Crystal record: TlNiO3 (Pnma)

The starting structure is Materials Project mp-18001.

VASP relaxed the atoms and the lattice in PBE+U, with PBE PAW potentials (O, Ni_pv, Tl_d), a 520 eV cutoff, Gaussian smearing of 0.05 eV, U = 6.2 eV on Ni d and 4×3×4 k-points along the computed cell's own vectors. r2SCAN was run once at that geometry, with no U, from the same starting spins. The spins are collinear and spin–orbit coupling is left out, so no moment has an orbital part. An atom's moment is the part within a sphere round it, so the atoms' moments needn't add up to the cell's. In a test, such moments on V to Ni lay typically 0.2 to 0.4 μB from measured ordered moments. In a test, a search of spin orders like the one below ended with antiparallel spins for three in four known antiferromagnets, and with parallel ones for seven in eight ferromagnets.

Computing times, on virtual CPUs of a shared Intel Xeon server
Method | k-points | Work | Runs | Total CPU time
PBE+U (VASP) | 4×3×4 | 1 cell of 20 atoms, relaxed | 10 | 5.1 h
r2SCAN (VASP) | 4×3×4 | 1 cell of 20 atoms, fixed geometry | 1 | 34 min
A total includes any relaxation, mostly from another method's geometry, and further runs for band edges, spin states, other properties or references, whose cells and meshes can differ.

In a metal, r2SCAN tends to overstate moments. The PBE+U formation energy is against the pure elements, each relaxed by the same method but with no U on Ni. It includes the fitted corrections of Wang et al. (2021) that the Materials Project uses: −0.687 eV for each O and −2.541 eV for each Ni. In a test on known compounds, such values lay typically 0.05 eV per atom from measured enthalpies, and over 0.18 in one case of ten. It doesn't show whether the crystal is stable against other compounds.

The crystal is orthorhombic, Pnma (No. 62), with a = 5.458 Å, b = 7.788 Å, c = 5.311 Å. These and the sites are of the conventional cell, and the computed one has 20 atoms.

Element | Site | Position | Spin moment in PBE+U (μB) | Spin moment in r2SCAN (μB)
O | 4c | 0.4546, 1/4, 0.1087 | −0.12 | 0.00
O | 8d | 0.2078, 0.5600, 0.2054 | −0.14 | −0.02
Ni | 4b | 0, 0, 1/2 | 1.45 | 1.03
Tl | 4c | 0.0500, 1/4, 0.9818 | 0.01 | 0.01

Property | Method and value
Net spin moment of the 20-atom cell | PBE+U gives 4.00 μB, r2SCAN gives 4.00 μB
Formation energy | PBE+U gives −0.968 eV/atom
Volume | PBE+U gives 11.29 Å³ per atom

In PBE+U the state given has parallel spins, and no gap or one of under 0.1 eV. Its spins started with sizes of 1 μB on Ni. The crystal was first relaxed from a start with parallel spins, and two other patterns of signs were then tried at that geometry. The first state is the one given. The nearest other had antiparallel spins that cancel, and lay 74 meV per atom of Ni above it. An order that wasn't tried may lie lower. The relaxation kept the symmetry of the atoms and their starting spins. Any distortions of under 0.02 Å were then averaged out.